Relaxed structures: NiCu

One point defect at a time was put into NiCu: Cu vacancy; H interstitial. The perfect cell has 36 atoms. Its lattice was held, and the atoms relaxed.

NiCu (R-3m), spin-polarized, relaxed in r2SCAN:
{"group": "R-3m", "cell": {"a": 2.488, "c": 24.512}, "sites": [["Cu", "6c", 0, 0, 0.1241], ["Ni", "6c", 0, 0, 0.3734]]}

NiCu (R-3m), spin-polarized, relaxed in PBEsol:
{"group": "R-3m", "cell": {"a": 2.476, "c": 24.39}, "sites": [["Cu", "6c", 0, 0, 0.124], ["Ni", "6c", 0, 0, 0.3738]]}

A neutral Cu vacancy in NiCu (R-3m), 36-atom cell, spin-polarized, relaxed in r2SCAN:
35
Lattice="-3.7315 6.4631 0 -3.7315 -6.4631 0 2.4877 -1.4363 8.1706" pbc="T T T"
Cu -3.714 -5.056 1.042
Cu -2.487 -2.873 1.049
Cu -4.992 -2.843 1.043
Cu -3.766 -0.718 1.043
Cu -1.21 -0.719 1.042
Cu -4.992 1.408 1.043
Cu -2.488 1.436 1.037
Cu -3.715 3.619 1.043
Ni -2.489 -4.315 3.1
Ni -3.738 -2.151 3.098
Ni -1.239 -2.15 3.1
Ni -4.987 -0.009 3.091
Ni -2.488 -0.005 3.091
Ni 0.013 -0.008 3.088
Ni -3.734 2.156 3.095
Ni -1.239 2.157 3.091
Ni -2.486 4.324 3.091
Ni -2.488 -5.747 5.064
Ni -3.733 -3.588 5.073
Ni -1.242 -3.592 5.069
Ni -4.974 -1.437 5.075
Ni -2.491 -1.437 5.073
Ni 0.002 -1.435 5.064
Ni -3.732 0.72 5.064
Ni -1.242 0.717 5.06
Ni -2.489 2.872 5.064
Cu -1.246 -5.028 7.138
Cu -2.497 -2.867 7.144
Cu 0 -2.87 7.138
Cu -3.732 -0.728 7.146
Cu -1.249 -0.721 7.129
Cu 1.248 -0.721 7.131
Cu -2.486 1.435 7.134
Cu -0.001 1.442 7.129
Cu -1.235 3.596 7.146

A neutral Cu vacancy in NiCu (R-3m), 36-atom cell, spin-polarized, relaxed in PBEsol:
35
Lattice="-3.7142 6.4331 0 -3.7142 -6.4331 0 2.4761 -1.4296 8.1298" pbc="T T T"
Cu -3.696 -5.033 1.039
Cu -2.475 -2.86 1.045
Cu -4.969 -2.829 1.041
Cu -3.749 -0.715 1.041
Cu -1.203 -0.716 1.039
Cu -4.969 1.401 1.039
Cu -2.476 1.43 1.034
Cu -3.698 3.603 1.039
Ni -2.477 -4.297 3.075
Ni -3.721 -2.14 3.076
Ni -1.231 -2.14 3.075
Ni -4.966 -0.009 3.065
Ni -2.476 -0.004 3.067
Ni 0.014 -0.008 3.062
Ni -3.717 2.146 3.069
Ni -1.234 2.146 3.067
Ni -2.475 4.305 3.065
Ni -2.477 -5.72 5.05
Ni 0.001 -1.428 5.05
Ni -3.717 0.714 5.044
Ni -1.234 0.713 5.041
Ni -2.477 2.862 5.044
Ni -3.714 -3.572 5.059
Ni -1.239 -3.574 5.054
Ni -4.952 -1.43 5.059
Ni -2.478 -1.431 5.059
Cu -1.24 -5.005 7.099
Cu -2.486 -2.853 7.111
Cu 0 -2.857 7.099
Cu -3.714 -0.725 7.108
Cu -1.243 -0.717 7.093
Cu 1.242 -0.717 7.096
Cu -2.475 1.429 7.091
Cu 0 1.435 7.093
Cu -1.229 3.579 7.108

A neutral H interstitial in NiCu (R-3m), 36-atom cell, spin-polarized, relaxed in r2SCAN:
{"group": "C2/m", "cell": {"a": 12.926, "b": 7.463, "c": 8.661, "beta": 109.37}, "sites": [["Cu", "4i", 0.0831, 0, 0.3736], ["Cu", "4i", 0.0837, 0.5, 0.6266], ["Cu", "4i", 0.2491, 0.5, 0.3712], ["Cu", "8j", 0.0827, 0.3334, 0.3726], ["Cu", "8j", 0.0839, 0.167, 0.6273], ["Cu", "8j", 0.2496, 0.1665, 0.373], ["H", "2a", 0, 0, 0], ["Ni", "4i", 0.0819, 0.5, 0.1202], ["Ni", "4i", 0.0859, 0, 0.8761], ["Ni", "4i", 0.2498, 0.5, 0.8782], ["Ni", "8j", 0.0843, 0.17, 0.1239], ["Ni", "8j", 0.0845, 0.3347, 0.8784], ["Ni", "8j", 0.2491, 0.3327, 0.1203]]}

A neutral H interstitial in NiCu (R-3m), 36-atom cell, spin-polarized, relaxed in PBEsol:
{"group": "C2/m", "cell": {"a": 12.866, "b": 7.428, "c": 8.618, "beta": 109.38}, "sites": [["Cu", "4i", 0.083, 0, 0.3733], ["Cu", "4i", 0.0838, 0.5, 0.6271], ["Cu", "4i", 0.2492, 0.5, 0.3713], ["Cu", "8j", 0.0827, 0.3335, 0.3724], ["Cu", "8j", 0.0839, 0.167, 0.6276], ["Cu", "8j", 0.2496, 0.1665, 0.3727], ["H", "2a", 0, 0, 0], ["Ni", "4i", 0.0823, 0.5, 0.1213], ["Ni", "4i", 0.0857, 0, 0.8758], ["Ni", "4i", 0.2497, 0.5, 0.8775], ["Ni", "8j", 0.0843, 0.17, 0.1243], ["Ni", "8j", 0.0843, 0.3346, 0.8776], ["Ni", "8j", 0.2493, 0.333, 0.1214]]}
